Relaxed structures: Ga7As3Sb4

In Ga7As3Sb4, every Ga atom was replaced by B, Al or In. Each began in the structure of Ga7As3Sb4, and the atoms and the lattice relaxed within its symmetry.

Ga7As3Sb4 (R3), relaxed in PBEsol (VASP):
{"group": "R3", "cell": {"a": 11.07, "c": 10.251}, "sites": [["As", "9b", 0.0442, 0.8092, 0.5601], ["Ga", "3a", 0, 0, 0.1363], ["Ga", "9b", 0.0374, 0.7946, 0.8009], ["Ga", "9b", 0.1495, 0.4391, 0.1536], ["Sb", "3a", 0, 0, 0.8806], ["Sb", "9b", 0.1424, 0.4268, 0.8965]]}

B7As3Sb4 (R3), relaxed in PBEsol (VASP):
{"group": "R3", "cell": {"a": 9.422, "c": 8.727}, "sites": [["As", "9b", 0.0434, 0.8093, 0.5601], ["B", "3a", 0, 0, 0.1362], ["B", "9b", 0.0351, 0.792, 0.7992], ["B", "9b", 0.1511, 0.4416, 0.1552], ["Sb", "3a", 0, 0, 0.8811], ["Sb", "9b", 0.1426, 0.4273, 0.8963]]}

Al7As3Sb4 (R3), relaxed in PBEsol (VASP):
{"group": "R3", "cell": {"a": 11.138, "c": 10.319}, "sites": [["Al", "3a", 0, 0, 0.1366], ["Al", "9b", 0.0366, 0.7937, 0.8001], ["Al", "9b", 0.1502, 0.44, 0.1542], ["As", "9b", 0.0442, 0.8092, 0.56], ["Sb", "3a", 0, 0, 0.8797], ["Sb", "9b", 0.1417, 0.4257, 0.8969]]}

In7As3Sb4 (R3), relaxed in PBEsol (VASP):
{"group": "R3", "cell": {"a": 11.847, "c": 10.972}, "sites": [["As", "9b", 0.0446, 0.8093, 0.5601], ["In", "3a", 0, 0, 0.1366], ["In", "9b", 0.0381, 0.7956, 0.8018], ["In", "9b", 0.1488, 0.4383, 0.1527], ["Sb", "3a", 0, 0, 0.8812], ["Sb", "9b", 0.1423, 0.4266, 0.8962]]}

Al7As3Sb4 (R3), held on the lattice of Ga7As3Sb4, relaxed in r2SCAN (VASP):
{"group": "R3", "cell": {"a": 11.099, "c": 10.281}, "sites": [["Al", "3a", 0, 0, 0.1368], ["Al", "9b", 0.0363, 0.7936, 0.8], ["Al", "9b", 0.1504, 0.4402, 0.1542], ["As", "9b", 0.0442, 0.8092, 0.5599], ["Sb", "3a", 0, 0, 0.8801], ["Sb", "9b", 0.1417, 0.4256, 0.8968]]}

Al7As3Sb4 (R3), held on the lattice of Ga7As3Sb4, relaxed in PBEsol (VASP):
{"group": "R3", "cell": {"a": 11.069, "c": 10.251}, "sites": [["Al", "3a", 0, 0, 0.1363], ["Al", "9b", 0.0365, 0.7935, 0.8], ["Al", "9b", 0.1502, 0.4401, 0.1544], ["As", "9b", 0.0442, 0.8091, 0.56], ["Sb", "3a", 0, 0, 0.8793], ["Sb", "9b", 0.1417, 0.4256, 0.897]]}
